Crystal record: MgZnSnSiO6 (R3)

MgZnSnSiO6 was derived from Zn2GeSiO6 (R3; itself made from ZnGeO3 by substitution) by replacing 50% of the Zn by Mg in an ordered pattern, then replacing Ge by Sn.

VASP relaxed the cell in PBE, with PBE PAW potentials (O, Mg, Si, Zn, Sn_d), a 520 eV cutoff, Gaussian smearing of 0.02 eV. That geometry also served for the hybrid PBE0@PBE (GPAW). A copy was also relaxed with the machine-learned potential MACE-MPA-0.

Computing times, on virtual CPUs of a shared server
Method | k-points | One run
PBE (VASP) | 6×6×6 | not given
PBE0@PBE (GPAW) | 3×3×3 | 2.3 min on 2 CPUs
MACE-MPA-0 | n/a | under 1 s on 1 CPU
One run is the wall time to compute the 10-atom cell from scratch, at fixed geometry with those k-points, plus any analysis of its bands, orbitals and charges, which differs between methods.

Band gap (eV): PBE gives 2.66, PBE0@PBE gives 5.16
Formation energy (eV/atom): PBE gives −2.077, MACE-MPA-0 gives −2.222
Volume per atom (Å³): PBE gives 10.37, MACE-MPA-0 gives 10.42
Bulk modulus (GPa): MACE-MPA-0 gives 156
Harmonic-mean electron mass (m_e): PBE gives 0.306

In PBE the gap is nearly direct; the valence edge is mainly O p.

At 0 K, MACE-MPA-0 finds no imaginary vibration in a supercell of 80 atoms.

The crystal is trigonal (R3). Its primitive cell in extended XYZ format, in Å:
10
Lattice="2.5464 -1.4702 -4.6162 -2.5464 -1.4702 -4.6162 0 2.9404 -4.6162" pbc="T T T"
O -1.106 1.404 -5.906
O 1.769 0.256 -5.906
O -0.662 -1.66 -5.906
O 0.921 -1.71 -8.036
O 1.02 1.652 -8.036
O -1.941 0.058 -8.036
Si 0 0 -11.697
Mg 0 0 -4.95
Zn 0 0 -8.728
Sn 0 0 -2.042

Mg has 6 O at 2.03 to 2.24 Å; Zn has 6 O at 2.06 to 2.30 Å; Si has 6 O at 1.81 to 1.86 Å.